Trigonal SnZr2Se3Te3 from first principles

SnZr2Se3Te3 was derived from HfZr2Se3Te3 (P3m1; itself made from ZrSe2 by substitution) by replacing Hf by Sn.

The geometry is from r2SCAN+rVV10 (VASP, 450 eV cutoff) under symmetry constraints. Values from rev-vdW-DF2 (VASP) follow a separate relaxation.

Computing times, on virtual CPUs of a shared AMD EPYC server
Method | k-points | One run
r2SCAN+rVV10 (VASP) | 10×10×2 | 3.1 min on 8 CPUs
rev-vdW-DF2 (VASP) | 10×10×2 | 1.8 min on 8 CPUs
HSE06 (VASP) | 10×10×2 | 24 min on 16 CPUs
One run is the wall time to compute the 9-atom cell from scratch, at fixed geometry with those k-points, plus any analysis of its bands, orbitals and charges, which differs between methods. HSE06 (VASP) takes its exact exchange from every second k-point along each axis.

The density of states is a broadened average over interpolated bands, and can be 20% or more from the value at the Fermi level itself.

The crystal is trigonal (P3m1). Its primitive cell in POSCAR format:
SnZr2Se3Te3
1.0
3.8978 0 0
-1.9489 3.3756 0
0 0 19.4951
Se Zr Te Sn
3 2 3 1
Direct
0.3333 0.6667 0.0807
0.3333 0.6667 0.4131
0.6667 0.3333 0.9207
0 0 0.3376
0 0 0.6683
0.6667 0.3333 0.2424
0.6667 0.3333 0.5749
0.3333 0.6667 0.7615
0 0 0.0008

Property | Method and value
Formation energy (eV/atom) | r2SCAN+rVV10 gives −0.932, rev-vdW-DF2 gives −0.790
Volume per atom (Å³) | r2SCAN+rVV10 gives 28.50, rev-vdW-DF2 gives 27.86
Density of states at E_F (states/eV per atom) | r2SCAN+rVV10 gives 0.14, rev-vdW-DF2 gives 0.21

It has no band gap in r2SCAN+rVV10, and the states at the Fermi level are mainly Zr d and Te p. It has none in HSE06 either.